Relaxed structures: V8Pt

The outermost plane of V on both faces of a (101) film of V8Pt was replaced by Cr, Nb or Ta. The film has 36 atoms in its cell. They relaxed, at the in-plane lattice that an earlier step gave it.

A (101) film of V8Pt, about 11 Å thick ({310} on the underlying cubic axes), relaxed in PBEsol:
36
Lattice="6.4324 0 0 -0.3533 6.4227 0 0 0 23.4664" pbc="T T F"
V 1.767 0.471 6.703
V 3.851 2.443 6.733
V 5.705 4.633 6.703
Pt 5.768 0.629 7.371
V 1.394 2.768 7.465
V 3.392 4.879 7.465
V 3.312 0.874 8.412
V 5.388 3.068 8.412
V 0.994 5.147 8.358
V 0.987 1.13 9.336
V 3.008 3.241 9.339
V 5.005 5.376 9.336
V 0.623 3.487 10.307
V 2.631 5.609 10.307
Pt 5.015 1.341 10.359
V 2.563 1.56 11.246
V 4.662 3.778 11.246
V 0.263 5.839 11.256
V 0.336 1.784 12.22
V 2.282 3.928 12.21
V 4.316 5.989 12.22
Pt 4.316 2.003 13.107
V -0.086 4.158 13.159
V 1.923 6.28 13.159
V 6.323 0.104 14.128
V 1.912 2.215 14.13
V 3.972 4.392 14.13
V 3.943 0.277 15.054
V 6.019 2.471 15.054
V 1.551 4.62 15.108
V 1.505 0.577 16.001
V 5.585 4.888 16.001
Pt 3.564 2.715 16.096
V 5.48 0.901 16.734
V 1.132 2.873 16.763
V 3.272 5.134 16.763

A (101) film of V8Pt, about 11 Å thick ({310} on the underlying cubic axes), relaxed in r2SCAN:
36
Lattice="6.4324 0 0 -0.3533 6.4227 0 0 0 23.4664" pbc="T T F"
V 1.762 0.499 6.632
V 5.678 4.636 6.632
V 3.869 2.426 6.65
Pt 5.766 0.631 7.296
V 1.385 2.774 7.396
V 3.385 4.887 7.396
V 0.99 5.151 8.309
V 3.307 0.881 8.37
V 5.381 3.072 8.37
V 0.981 1.132 9.307
V 3.001 3.248 9.298
V 5.003 5.381 9.307
Pt 5.013 1.344 10.34
V 0.627 3.489 10.279
V 2.63 5.605 10.279
V 2.564 1.56 11.241
V 4.662 3.777 11.241
V 0.264 5.839 11.249
V 0.335 1.785 12.226
V 2.281 3.929 12.217
V 4.315 5.99 12.226
Pt 4.318 2.001 13.126
V -0.084 4.162 13.187
V 1.919 6.278 13.187
V 6.33 0.097 14.168
V 1.918 2.213 14.159
V 3.975 4.386 14.159
V 3.95 0.272 15.096
V 6.024 2.464 15.096
V 1.555 4.616 15.157
V 1.514 0.57 16.07
V 5.593 4.88 16.07
Pt 3.565 2.714 16.171
V 5.462 0.919 16.816
V 1.137 2.846 16.834
V 3.3 5.131 16.834

A (101) film of V8Pt, about 11 Å thick ({310} on the underlying cubic axes), with Cr for the outermost V, spin-polarized, relaxed in PBEsol:
36
Lattice="6.4324 0 0 -0.3533 6.4227 0 0 0 23.0599" pbc="T T F"
Cr 1.838 0.337 6.581
Cr 3.753 2.536 6.62
Cr 5.844 4.569 6.581
Pt 5.785 0.613 7.166
V 1.434 2.73 7.26
V 3.432 4.841 7.26
V 3.345 0.889 8.161
V 5.375 3.034 8.161
V 1.004 5.138 8.202
V 0.978 1.127 9.128
V 5.008 5.384 9.128
V 2.996 3.253 9.18
V 0.619 3.464 10.121
V 2.654 5.614 10.121
Pt 5.016 1.341 10.163
V 2.565 1.553 11.032
V 4.669 3.777 11.032
V 0.264 5.838 11.032
V 0.334 1.792 12.028
V 2.281 3.929 12.028
V 4.308 5.991 12.028
Pt 4.315 2.004 12.897
V -0.108 4.153 12.939
V 1.926 6.303 12.939
V 6.335 0.092 13.88
V 1.921 2.218 13.932
V 3.97 4.383 13.932
V 3.956 0.311 14.899
V 5.986 2.456 14.899
V 1.541 4.629 14.857
V 1.465 0.614 15.799
V 5.546 4.926 15.799
Pt 3.546 2.732 15.894
Cr 5.578 0.809 16.439
Cr 1.061 3.008 16.479
Cr 3.134 5.198 16.479

A (101) film of V8Pt, about 11 Å thick ({310} on the underlying cubic axes), with Cr for the outermost V, spin-polarized, relaxed in r2SCAN (doubtful):
36
Lattice="6.4324 0 0 -0.3533 6.4227 0 0 0 23.0599" pbc="T T F"
Cr 1.75 0.379 6.221
Cr 5.797 4.654 6.221
Cr 3.788 2.503 6.275
Pt 5.748 0.648 7.171
V 1.3 2.848 7.188
V 3.307 4.968 7.188
V 3.295 0.907 8.166
V 5.355 3.083 8.166
V 0.974 5.166 8.221
V 0.997 1.126 9.104
V 2.969 3.278 9.1
V 5.009 5.365 9.104
Pt 5.003 1.353 10.135
V 0.612 3.468 10.075
V 2.65 5.622 10.075
V 2.569 1.558 11.032
V 4.664 3.772 11.032
V 0.257 5.845 11.038
V 0.33 1.787 12.028
V 2.288 3.922 12.022
V 4.313 5.995 12.028
Pt 4.328 1.992 12.925
V -0.105 4.146 12.985
V 1.934 6.3 12.985
V 6.362 0.067 13.96
V 1.902 2.218 13.956
V 3.968 4.402 13.956
V 1.571 4.601 14.839
V 3.977 0.262 14.894
V 6.036 2.438 14.894
V 1.599 0.497 15.872
Pt 3.583 2.697 15.889
V 5.671 4.799 15.872
Cr 5.543 0.842 16.785
Cr 1.148 2.966 16.839
Cr 3.181 5.113 16.839

A (101) film of V8Pt, about 11 Å thick ({310} on the underlying cubic axes), with Nb for the outermost V, relaxed in PBEsol:
36
Lattice="6.4324 0 0 -0.3533 6.4227 0 0 0 23.0599" pbc="T T F"
Nb 1.821 0.317 6.305
Nb 3.79 2.501 6.326
Nb 5.862 4.587 6.305
Pt 5.736 0.66 7.194
V 1.34 2.79 7.268
V 3.367 4.931 7.268
V 3.313 0.866 8.209
V 5.396 3.067 8.209
V 0.999 5.142 8.232
V 0.996 1.122 9.116
V 3.011 3.238 9.13
V 5.014 5.366 9.116
V 0.615 3.477 10.113
V 2.641 5.618 10.113
Pt 5.013 1.343 10.151
V 2.564 1.561 11.039
V 4.661 3.776 11.039
V 0.25 5.852 11.053
V 0.334 1.783 12.021
V 2.295 3.916 12.006
V 4.317 5.991 12.021
Pt 4.318 2.001 12.909
V -0.096 4.149 12.947
V 1.931 6.29 12.947
V 6.32 0.107 13.93
V 1.902 2.223 13.944
V 3.964 4.401 13.944
V 1.546 4.625 14.828
V 3.935 0.277 14.851
V 6.018 2.478 14.851
V 1.559 0.555 15.792
V 5.611 4.836 15.792
Pt 3.596 2.685 15.866
Nb 5.541 0.844 16.734
Nb 1.078 3.028 16.755
Nb 3.115 5.18 16.755

A (101) film of V8Pt, about 11 Å thick ({310} on the underlying cubic axes), with Nb for the outermost V, relaxed in r2SCAN:
36
Lattice="6.4324 0 0 -0.3533 6.4227 0 0 0 23.0599" pbc="T T F"
Nb 1.786 0.465 6.233
Nb 3.876 2.42 6.223
Nb 5.713 4.614 6.233
Pt 5.742 0.654 7.136
V 1.342 2.822 7.195
V 3.335 4.927 7.195
V 0.998 5.144 8.147
V 3.308 0.868 8.184
V 5.394 3.072 8.184
V 0.996 1.124 9.098
V 3.006 3.243 9.083
V 5.011 5.367 9.098
Pt 5.014 1.342 10.128
V 0.621 3.482 10.08
V 2.636 5.611 10.08
V 2.567 1.561 11.035
V 4.661 3.773 11.035
V 0.26 5.842 11.049
V 0.331 1.783 12.025
V 2.285 3.925 12.011
V 4.316 5.994 12.025
Pt 4.317 2.003 12.931
V -0.091 4.156 12.98
V 1.924 6.285 12.98
V 6.325 0.102 13.977
V 1.903 2.221 13.961
V 3.966 4.401 13.961
V 3.937 0.272 14.876
V 6.024 2.476 14.876
V 1.547 4.624 14.913
V 1.556 0.523 15.865
Pt 3.589 2.691 15.924
V 5.642 4.84 15.865
Nb 5.455 0.925 16.837
Nb 1.112 2.879 16.827
Nb 3.265 5.154 16.827

A (101) film of V8Pt, about 11 Å thick ({310} on the underlying cubic axes), with Ta for the outermost V, relaxed in PBEsol:
36
Lattice="6.4324 0 0 -0.3533 6.4227 0 0 0 23.0599" pbc="T T F"
Ta 1.77 0.397 6.312
Ta 3.853 2.441 6.319
Ta 5.78 4.633 6.312
Pt 5.727 0.667 7.184
V 1.342 2.82 7.233
V 3.337 4.928 7.233
V 3.3 0.862 8.233
V 5.399 3.08 8.233
V 1.002 5.139 8.215
V 0.996 1.127 9.123
V 3.009 3.24 9.112
V 5.009 5.366 9.123
Pt 5.015 1.342 10.149
V 0.619 3.481 10.109
V 2.638 5.613 10.109
V 2.562 1.561 11.04
V 4.661 3.779 11.04
V 0.255 5.847 11.06
V 0.337 1.783 12.02
V 2.29 3.921 12
V 4.317 5.989 12.02
Pt 4.316 2.003 12.91
V -0.092 4.154 12.951
V 1.926 6.287 12.951
V 6.322 0.105 13.948
V 1.902 2.218 13.937
V 3.969 4.401 13.937
V 3.932 0.265 14.827
V 6.031 2.482 14.827
V 1.543 4.628 14.845
V 1.557 0.525 15.827
V 5.641 4.84 15.827
Pt 3.604 2.677 15.876
Ta 5.478 0.903 16.741
Ta 1.128 2.948 16.748
Ta 3.197 5.134 16.748

A (101) film of V8Pt, about 11 Å thick ({310} on the underlying cubic axes), with Ta for the outermost V, relaxed in r2SCAN:
36
Lattice="6.4324 0 0 -0.3533 6.4227 0 0 0 23.0599" pbc="T T F"
Ta 1.758 0.425 6.245
Ta 3.867 2.428 6.242
Ta 5.751 4.644 6.245
Pt 5.73 0.665 7.122
V 1.337 2.834 7.166
V 3.323 4.932 7.166
V 3.298 0.866 8.189
V 5.395 3.082 8.189
V 1 5.141 8.166
V 0.993 1.128 9.098
V 3.005 3.244 9.074
V 5.007 5.369 9.098
Pt 5.014 1.343 10.127
V 0.622 3.482 10.084
V 2.637 5.61 10.084
V 2.566 1.561 11.035
V 4.662 3.775 11.035
V 0.258 5.844 11.051
V 0.333 1.784 12.025
V 2.287 3.924 12.009
V 4.316 5.993 12.025
Pt 4.317 2.002 12.933
V -0.091 4.157 12.975
V 1.923 6.286 12.975
V 6.326 0.1 13.986
V 1.905 2.216 13.962
V 3.971 4.398 13.962
V 3.936 0.262 14.871
V 6.033 2.478 14.871
V 1.545 4.626 14.894
V 1.561 0.51 15.894
Pt 3.601 2.68 15.938
V 5.655 4.836 15.894
Ta 5.464 0.917 16.818
Ta 1.141 2.919 16.815
Ta 3.227 5.123 16.815
